Relaxed structures: AuAgZn2

In AuAgZn2, every Ag atom was replaced by Sc or Cu. Each began in the structure of AuAgZn2, and the atoms and the lattice relaxed within its symmetry.

AuAgZn2 (Fm-3m), relaxed in PBE+D3 (VASP):
{"group": "Fm-3m", "cell": {"a": 6.314}, "sites": [["Ag", "4a", 0, 0, 0], ["Au", "4b", 0, 0, 0.5], ["Zn", "8c", 0.25, 0.25, 0.25]]}

AuAgZn2 (Fm-3m), relaxed in revPBE (SIESTA):
{"group": "Fm-3m", "cell": {"a": 6.405}, "sites": [["Ag", "4a", 0, 0, 0], ["Au", "4b", 0, 0, 0.5], ["Zn", "8c", 0.25, 0.25, 0.25]]}

AuScZn2 (Fm-3m), relaxed in PBEsol (our DFT code):
{"group": "Fm-3m", "cell": {"a": 6.316}, "sites": [["Au", "4b", 0, 0, 0.5], ["Sc", "4a", 0, 0, 0], ["Zn", "8c", 0.25, 0.25, 0.25]]}

AuScZn2 (Fm-3m), relaxed in revPBE (SIESTA):
{"group": "Fm-3m", "cell": {"a": 6.46}, "sites": [["Au", "4b", 0, 0, 0.5], ["Sc", "4a", 0, 0, 0], ["Zn", "8c", 0.25, 0.25, 0.25]]}

AuCuZn2 (Fm-3m), unstable to distortion according to a learned potential, relaxed in PBEsol (our DFT code):
{"group": "Fm-3m", "cell": {"a": 6.063}, "sites": [["Au", "4b", 0, 0, 0.5], ["Cu", "4a", 0, 0, 0], ["Zn", "8c", 0.25, 0.25, 0.25]]}

AuCuZn2 (Fm-3m), unstable to distortion according to a learned potential, relaxed in PBE+D3 (VASP):
{"group": "Fm-3m", "cell": {"a": 6.112}, "sites": [["Au", "4b", 0, 0, 0.5], ["Cu", "4a", 0, 0, 0], ["Zn", "8c", 0.25, 0.25, 0.25]]}

AuCuZn2 (Fm-3m), unstable to distortion according to a learned potential, relaxed in revPBE (SIESTA):
{"group": "Fm-3m", "cell": {"a": 6.225}, "sites": [["Au", "4b", 0, 0, 0.5], ["Cu", "4a", 0, 0, 0], ["Zn", "8c", 0.25, 0.25, 0.25]]}

AuScZn2 (Fm-3m), held on the lattice of AuAgZn2, relaxed in PBEsol (our DFT code):
{"group": "Fm-3m", "cell": {"a": 6.24}, "sites": [["Au", "4b", 0, 0, 0.5], ["Sc", "4a", 0, 0, 0], ["Zn", "8c", 0.25, 0.25, 0.25]]}

AuScZn2 (Fm-3m), held on the lattice of AuAgZn2, relaxed in r2SCAN (our DFT code):
{"group": "Fm-3m", "cell": {"a": 6.283}, "sites": [["Au", "4b", 0, 0, 0.5], ["Sc", "4a", 0, 0, 0], ["Zn", "8c", 0.25, 0.25, 0.25]]}

AuScZn2 (Fm-3m), held on the lattice of AuAgZn2, relaxed in revPBE (SIESTA):
{"group": "Fm-3m", "cell": {"a": 6.406}, "sites": [["Au", "4b", 0, 0, 0.5], ["Sc", "4a", 0, 0, 0], ["Zn", "8c", 0.25, 0.25, 0.25]]}
